Relaxed structures: V3Cr4

A uniaxial stress strained V3Cr4 along [0001]. Positive strain is tensile. Indices refer to the conventional cell of the ordered crystal (R-3). On the cubic axes of the simpler crystal in which V and Cr aren't told apart, [0001] is of the type <111>. The atoms and the rest of the lattice relaxed, so that the only stress is the imposed one.

V3Cr4 (R-3), relaxed in PBEsol (VASP):
{"group": "R-3", "cell": {"a": 10.725, "c": 4.968}, "sites": [["Cr", "3a", 0, 0, 0], ["Cr", "3b", 0, 0, 0.5], ["Cr", "18f", 0.0473, 0.2364, 0.6661], ["V", "18f", 0.0479, 0.2379, 0.167]]}

V3Cr4 (R-3), -0.5% uniaxial strain along [0001], relaxed in r2SCAN (VASP):
{"group": "R-3", "cell": {"a": 10.807, "c": 4.97}, "sites": [["Cr", "3a", 0, 0, 0], ["Cr", "3b", 0, 0, 0.5], ["Cr", "18f", 0.0471, 0.2359, 0.6658], ["V", "18f", 0.048, 0.2381, 0.1666]]}

V3Cr4 (R-3), -0.5% uniaxial strain along [0001], relaxed in PBEsol (VASP):
{"group": "R-3", "cell": {"a": 10.746, "c": 4.943}, "sites": [["Cr", "3a", 0, 0, 0], ["Cr", "3b", 0, 0, 0.5], ["Cr", "18f", 0.0473, 0.2364, 0.6661], ["V", "18f", 0.0479, 0.2379, 0.1669]]}

V3Cr4 (R-3), +0.5% uniaxial strain along [0001], relaxed in r2SCAN (VASP):
{"group": "R-3", "cell": {"a": 10.762, "c": 5.02}, "sites": [["Cr", "3a", 0, 0, 0], ["Cr", "3b", 0, 0, 0.5], ["Cr", "18f", 0.0471, 0.2359, 0.6657], ["V", "18f", 0.048, 0.2381, 0.1667]]}

V3Cr4 (R-3), +0.5% uniaxial strain along [0001], relaxed in PBEsol (VASP):
{"group": "R-3", "cell": {"a": 10.704, "c": 4.993}, "sites": [["Cr", "3a", 0, 0, 0], ["Cr", "3b", 0, 0, 0.5], ["Cr", "18f", 0.0473, 0.2364, 0.666], ["V", "18f", 0.0479, 0.2379, 0.167]]}

V3Cr4 (R-3), +1% uniaxial strain along [0001], relaxed in r2SCAN (VASP):
{"group": "R-3", "cell": {"a": 10.739, "c": 5.045}, "sites": [["Cr", "3a", 0, 0, 0], ["Cr", "3b", 0, 0, 0.5], ["Cr", "18f", 0.0471, 0.2359, 0.6657], ["V", "18f", 0.048, 0.2381, 0.1667]]}

V3Cr4 (R-3), +1% uniaxial strain along [0001], relaxed in PBEsol (VASP):
{"group": "R-3", "cell": {"a": 10.683, "c": 5.017}, "sites": [["Cr", "3a", 0, 0, 0], ["Cr", "3b", 0, 0, 0.5], ["Cr", "18f", 0.0473, 0.2364, 0.666], ["V", "18f", 0.0479, 0.2379, 0.167]]}

V3Cr4 (R-3), +1% uniaxial strain along [0001], other dimensions held, relaxed in r2SCAN (VASP):
{"group": "R-3", "cell": {"a": 10.785, "c": 5.045}, "sites": [["Cr", "3a", 0, 0, 0], ["Cr", "3b", 0, 0, 0.5], ["Cr", "18f", 0.0471, 0.2358, 0.6657], ["V", "18f", 0.048, 0.2381, 0.1667]]}

V3Cr4 (R-3), +1% uniaxial strain along [0001], other dimensions held, relaxed in PBEsol (VASP):
{"group": "R-3", "cell": {"a": 10.725, "c": 5.017}, "sites": [["Cr", "3a", 0, 0, 0], ["Cr", "3b", 0, 0, 0.5], ["Cr", "18f", 0.0472, 0.2364, 0.666], ["V", "18f", 0.0479, 0.2379, 0.167]]}
